Relaxed structures: CaMgIn

Films of CaMgIn were cut with (001) or (100) faces. Each has the bulk's composition, and bare surfaces. Indices refer to the conventional cell of the ordered crystal (Pnma). The in-plane lattice was held at the bulk's, and all atoms relaxed.

CaMgIn (Pnma), relaxed in r2SCAN+SOC (our DFT code):
{"group": "Pnma", "cell": {"a": 7.779, "b": 4.847, "c": 8.75}, "sites": [["Ca", "4c", 0.0114, 0.25, 0.8082], ["In", "4c", 0.2233, 0.75, 0.6124], ["Mg", "4c", 0.1604, 0.25, 0.4357]]}

CaMgIn (Pnma), relaxed in AM05 (SIESTA):
{"group": "Pnma", "cell": {"a": 7.658, "b": 4.827, "c": 8.813}, "sites": [["Ca", "4c", 0.0152, 0.25, 0.8089], ["In", "4c", 0.2302, 0.75, 0.6171], ["Mg", "4c", 0.1582, 0.25, 0.4392]]}

The (001) surface of CaMgIn (Pnma), 8.7 Å film, relaxed in r2SCAN+SOC (our DFT code):
12
Lattice="7.7755 0 0 0 4.8486 0 0 0 20.7165" pbc="T T F"
Ca 3.817 3.636 6.769
In 5.979 1.212 7.187
Mg 1.087 1.212 7.708
Mg 6.702 3.636 8.604
In 1.775 3.636 9.291
Ca 3.966 1.212 9.787
Ca 0.079 1.212 10.93
In 5.663 3.636 11.426
Mg 2.814 3.636 12.113
Mg 4.975 1.212 13.009
In 2.091 1.212 13.53
Ca 7.704 3.636 13.948

The (001) surface of CaMgIn (Pnma), 8.7 Å film, relaxed in AM05 (SIESTA):
12
Lattice="7.636 0 0 0 4.8371 0 0 0 20.7165" pbc="T T F"
Ca 3.647 3.628 6.829
In 5.848 1.209 7.012
Mg 1.096 1.209 7.729
Mg 6.603 3.628 8.503
In 1.77 3.628 9.424
Ca 3.944 1.209 9.755
Ca 0.126 1.209 10.961
In 5.588 3.628 11.293
Mg 2.785 3.628 12.214
Mg 4.913 1.209 12.987
In 2.03 1.209 13.704
Ca 7.465 3.628 13.887

The (100) surface of CaMgIn (Pnma), 7.7 Å film, relaxed in r2SCAN (our DFT code):
12
Lattice="4.8525 0 0 0 8.7607 0 0 0 20.2903" pbc="T T F"
Ca 3.639 1.425 7.175
In 1.213 3.515 7.168
Mg 3.639 4.636 8.157
Ca 1.213 6.915 8.596
In 1.213 1.306 9.391
Mg 3.639 8.485 10.128
Mg 1.213 4.105 10.162
In 3.639 5.686 10.9
Ca 3.639 2.535 11.694
Mg 1.213 0.256 12.134
Ca 1.213 5.805 13.115
In 3.639 7.895 13.123

The (100) surface of CaMgIn (Pnma), 7.7 Å film, relaxed in PBEsol (our DFT code):
12
Lattice="4.8172 0 0 0 8.7135 0 0 0 20.2903" pbc="T T F"
Ca 3.613 1.406 7.198
In 1.204 3.483 7.176
Mg 3.613 4.593 8.189
Ca 1.204 6.885 8.62
In 1.204 1.322 9.39
Mg 3.613 8.451 10.109
Mg 1.204 4.094 10.181
In 3.613 5.679 10.901
Ca 3.613 2.528 11.671
Mg 1.204 0.237 12.101
Ca 1.204 5.763 13.092
In 3.613 7.84 13.114

The (100) surface of CaMgIn (Pnma), 7.7 Å film, relaxed in r2SCAN+SOC (our DFT code):
12
Lattice="4.8486 0 0 0 8.747 0 0 0 20.2903" pbc="T T F"
Ca 3.636 1.422 7.172
In 1.212 3.509 7.166
Mg 3.636 4.629 8.158
Ca 1.212 6.904 8.589
In 1.212 1.304 9.39
Mg 3.636 8.472 10.127
Mg 1.212 4.098 10.164
In 3.636 5.678 10.9
Ca 3.636 2.531 11.702
Mg 1.212 0.256 12.133
Ca 1.212 5.796 13.119
In 3.636 7.883 13.124

The (100) surface of CaMgIn (Pnma), 7.7 Å film, relaxed in AM05 (SIESTA):
12
Lattice="4.8371 0 0 0 8.8163 0 0 0 20.2903" pbc="T T F"
In 1.209 3.511 7.076
Ca 3.628 1.426 7.245
Mg 3.628 4.631 8.193
Ca 1.209 6.973 8.68
In 1.209 1.352 9.375
Mg 1.209 4.148 10.144
Mg 3.628 8.556 10.146
In 3.628 5.761 10.915
Ca 3.628 2.565 11.61
Mg 1.209 0.223 12.097
Ca 1.209 5.834 13.045
In 3.628 7.919 13.215
